Relaxed structures: HfTiN2

In HfTiN2, one N atom in 14 was replaced by C, O or Se. All runs used one cell of 28 atoms, in which the atoms and the lattice relaxed.

HfTiN2 (R-3m), relaxed in OFR2 (VASP):
{"group": "R-3m", "cell": {"a": 3.105, "c": 15.049}, "sites": [["Hf", "3a", 0, 0, 0], ["N", "6c", 0, 0, 0.2474], ["Ti", "3b", 0, 0, 0.5]]}

HfTiN2 (R-3m), relaxed in HSE06 (our DFT code):
{"group": "R-3m", "cell": {"a": 3.108, "c": 15.055}, "sites": [["Hf", "3a", 0, 0, 0], ["N", "6c", 0, 0, 0.2467], ["Ti", "3b", 0, 0, 0.5]]}

C substituting for N in HfTiN2 (R-3m), 1 in 14, relaxed in r2SCAN (our DFT code):
{"group": "R3", "cell": {"a": 8.265, "c": 15.146}, "sites": [["C", "3a", 0, 0, 0.7539], ["Hf", "3a", 0, 0, 0.9985], ["Hf", "9b", 0.0482, 0.2367, 0.6679], ["Hf", "9b", 0.1421, 0.7136, 0.9999], ["N", "3a", 0, 0, 0.2479], ["N", "9b", 0.0463, 0.2361, 0.4191], ["N", "9b", 0.0489, 0.2394, 0.9144], ["N", "9b", 0.1427, 0.7148, 0.247], ["N", "9b", 0.1433, 0.7123, 0.7526], ["Ti", "3a", 0, 0, 0.5005], ["Ti", "9b", 0.0465, 0.2373, 0.1667], ["Ti", "9b", 0.1476, 0.7157, 0.4988]]}

C substituting for N in HfTiN2 (R-3m), 1 in 14, relaxed in PBEsol (our DFT code):
{"group": "R3", "cell": {"a": 8.209, "c": 15.05}, "sites": [["C", "3a", 0, 0, 0.2456], ["Hf", "3a", 0, 0, 0.0011], ["Hf", "9b", 0.047, 0.8089, 0.6667], ["Hf", "9b", 0.1442, 0.4293, 0.9991], ["N", "3a", 0, 0, 0.7531], ["N", "9b", 0.0461, 0.8098, 0.9133], ["N", "9b", 0.0482, 0.8096, 0.4202], ["N", "9b", 0.1431, 0.4275, 0.7532], ["N", "9b", 0.1433, 0.43, 0.2468], ["Ti", "3a", 0, 0, 0.4996], ["Ti", "9b", 0.0487, 0.8129, 0.1676], ["Ti", "9b", 0.1425, 0.4291, 0.5]]}

C substituting for N in HfTiN2 (R-3m), 1 in 14, relaxed in OFR2 (VASP):
{"group": "R3", "cell": {"a": 8.229, "c": 15.081}, "sites": [["C", "3a", 0, 0, 0.7541], ["Hf", "3a", 0, 0, 0.9987], ["Hf", "9b", 0.0482, 0.2372, 0.6676], ["Hf", "9b", 0.1422, 0.7136, 0], ["N", "3a", 0, 0, 0.2477], ["N", "9b", 0.0465, 0.2364, 0.4191], ["N", "9b", 0.0489, 0.2394, 0.9143], ["N", "9b", 0.1427, 0.7148, 0.247], ["N", "9b", 0.1432, 0.7125, 0.7527], ["Ti", "3a", 0, 0, 0.5004], ["Ti", "9b", 0.0465, 0.2375, 0.1667], ["Ti", "9b", 0.1465, 0.7156, 0.4991]]}

C substituting for N in HfTiN2 (R-3m), 1 in 14, relaxed in HSE06 (our DFT code):
{"group": "R3", "cell": {"a": 8.235, "c": 15.091}, "sites": [["C", "3a", 0, 0, 0.7545], ["Hf", "3a", 0, 0, 0.9981], ["Hf", "9b", 0.0483, 0.2367, 0.6687], ["Hf", "9b", 0.1424, 0.714, 0.9993], ["N", "3a", 0, 0, 0.2474], ["N", "9b", 0.0462, 0.2354, 0.4198], ["N", "9b", 0.0485, 0.2397, 0.9135], ["N", "9b", 0.1428, 0.7116, 0.7534], ["N", "9b", 0.1431, 0.7145, 0.2463], ["Ti", "3a", 0, 0, 0.5004], ["Ti", "9b", 0.0468, 0.2354, 0.1669], ["Ti", "9b", 0.1499, 0.7168, 0.4987]]}

O substituting for N in HfTiN2 (R-3m), 1 in 14, relaxed in r2SCAN (our DFT code):
{"group": "R3", "cell": {"a": 8.254, "c": 15.145}, "sites": [["Hf", "3a", 0, 0, 0.9993], ["Hf", "9b", 0.0483, 0.8103, 0.6665], ["Hf", "9b", 0.1372, 0.4236, 0.0037], ["N", "3a", 0, 0, 0.7528], ["N", "9b", 0.0494, 0.8117, 0.4186], ["N", "9b", 0.0499, 0.8091, 0.9145], ["N", "9b", 0.1424, 0.4259, 0.247], ["N", "9b", 0.1453, 0.4309, 0.754], ["O", "3a", 0, 0, 0.2497], ["Ti", "3a", 0, 0, 0.5005], ["Ti", "9b", 0.0482, 0.7975, 0.162], ["Ti", "9b", 0.1439, 0.4285, 0.4996]]}

O substituting for N in HfTiN2 (R-3m), 1 in 14, relaxed in PBEsol (our DFT code):
{"group": "R3", "cell": {"a": 8.194, "c": 15.066}, "sites": [["Hf", "3a", 0, 0, 0.9996], ["Hf", "9b", 0.0484, 0.8102, 0.6664], ["Hf", "9b", 0.1378, 0.4242, 0.0034], ["N", "3a", 0, 0, 0.7534], ["N", "9b", 0.0494, 0.8112, 0.4196], ["N", "9b", 0.0498, 0.8093, 0.9136], ["N", "9b", 0.1426, 0.4262, 0.2463], ["N", "9b", 0.145, 0.4306, 0.7547], ["O", "3a", 0, 0, 0.2482], ["Ti", "3a", 0, 0, 0.5004], ["Ti", "9b", 0.0485, 0.7982, 0.1623], ["Ti", "9b", 0.1433, 0.4286, 0.4998]]}

O substituting for N in HfTiN2 (R-3m), 1 in 14, relaxed in OFR2 (VASP):
{"group": "R3", "cell": {"a": 8.216, "c": 15.081}, "sites": [["Hf", "3a", 0, 0, 0.0006], ["Hf", "9b", 0.0471, 0.2429, 0.6631], ["Hf", "9b", 0.1437, 0.7151, 0.0002], ["N", "3a", 0, 0, 0.2472], ["N", "9b", 0.0479, 0.2359, 0.9126], ["N", "9b", 0.0498, 0.2407, 0.4197], ["N", "9b", 0.1425, 0.7166, 0.7523], ["N", "9b", 0.145, 0.7162, 0.248], ["O", "3a", 0, 0, 0.7503], ["Ti", "3a", 0, 0, 0.4996], ["Ti", "9b", 0.0486, 0.2381, 0.1671], ["Ti", "9b", 0.1315, 0.7152, 0.5045]]}

O substituting for N in HfTiN2 (R-3m), 1 in 14, relaxed in HSE06 (our DFT code):
{"group": "R3", "cell": {"a": 8.225, "c": 15.096}, "sites": [["Hf", "3a", 0, 0, 0.9983], ["Hf", "9b", 0.0479, 0.8105, 0.6668], ["Hf", "9b", 0.1375, 0.424, 0.0042], ["N", "3a", 0, 0, 0.754], ["N", "9b", 0.0497, 0.812, 0.4191], ["N", "9b", 0.0502, 0.8088, 0.914], ["N", "9b", 0.1421, 0.4256, 0.2461], ["N", "9b", 0.1461, 0.432, 0.7548], ["O", "3a", 0, 0, 0.2495], ["Ti", "3a", 0, 0, 0.4998], ["Ti", "9b", 0.0473, 0.795, 0.162], ["Ti", "9b", 0.145, 0.4275, 0.4992]]}

Se substituting for N in HfTiN2 (R-3m), 1 in 14, relaxed in r2SCAN (our DFT code):
{"group": "R3", "cell": {"a": 8.402, "c": 15.387}, "sites": [["Hf", "3a", 0, 0, 0.9997], ["Hf", "9b", 0.0433, 0.8105, 0.6663], ["Hf", "9b", 0.1276, 0.4136, 0.0086], ["N", "3a", 0, 0, 0.7524], ["N", "9b", 0.0434, 0.8096, 0.917], ["N", "9b", 0.0562, 0.8189, 0.4163], ["N", "9b", 0.1426, 0.4283, 0.2477], ["N", "9b", 0.1496, 0.4267, 0.7525], ["Se", "3a", 0, 0, 0.2359], ["Ti", "3a", 0, 0, 0.4999], ["Ti", "9b", 0.0414, 0.7672, 0.1627], ["Ti", "9b", 0.145, 0.4312, 0.4995]]}

Se substituting for N in HfTiN2 (R-3m), 1 in 14, relaxed in PBEsol (our DFT code):
{"group": "R3", "cell": {"a": 8.337, "c": 15.282}, "sites": [["Hf", "3a", 0, 0, 0.9996], ["Hf", "9b", 0.0488, 0.2529, 0.6585], ["Hf", "9b", 0.1436, 0.7107, 0.0005], ["N", "3a", 0, 0, 0.2469], ["N", "9b", 0.0474, 0.2382, 0.4197], ["N", "9b", 0.056, 0.2395, 0.9126], ["N", "9b", 0.1428, 0.7101, 0.751], ["N", "9b", 0.1528, 0.7243, 0.2494], ["Se", "3a", 0, 0, 0.7648], ["Ti", "3a", 0, 0, 0.5003], ["Ti", "9b", 0.0452, 0.235, 0.1668], ["Ti", "9b", 0.1035, 0.7115, 0.5042]]}

Se substituting for N in HfTiN2 (R-3m), 1 in 14, relaxed in OFR2 (VASP):
{"group": "R3", "cell": {"a": 8.36, "c": 15.314}, "sites": [["Hf", "3a", 0, 0, 0.9999], ["Hf", "9b", 0.0483, 0.2537, 0.6582], ["Hf", "9b", 0.1436, 0.7101, 0.0004], ["N", "3a", 0, 0, 0.2475], ["N", "9b", 0.0474, 0.2384, 0.419], ["N", "9b", 0.0562, 0.2392, 0.9135], ["N", "9b", 0.1428, 0.7103, 0.7499], ["N", "9b", 0.1528, 0.7234, 0.2504], ["Se", "3a", 0, 0, 0.7639], ["Ti", "3a", 0, 0, 0.5002], ["Ti", "9b", 0.0465, 0.2353, 0.167], ["Ti", "9b", 0.1026, 0.7101, 0.5044]]}

Se substituting for N in HfTiN2 (R-3m), 1 in 14, relaxed in HSE06 (our DFT code):
{"group": "R3", "cell": {"a": 8.373, "c": 15.356}, "sites": [["Hf", "3a", 0, 0, 0.9981], ["Hf", "9b", 0.041, 0.8106, 0.6676], ["Hf", "9b", 0.127, 0.4134, 0.0087], ["N", "3a", 0, 0, 0.754], ["N", "9b", 0.0428, 0.8086, 0.9171], ["N", "9b", 0.0547, 0.8193, 0.4162], ["N", "9b", 0.1426, 0.4271, 0.2466], ["N", "9b", 0.1503, 0.4273, 0.753], ["Se", "3a", 0, 0, 0.2346], ["Ti", "3a", 0, 0, 0.499], ["Ti", "9b", 0.035, 0.7605, 0.1631], ["Ti", "9b", 0.147, 0.4287, 0.4991]]}
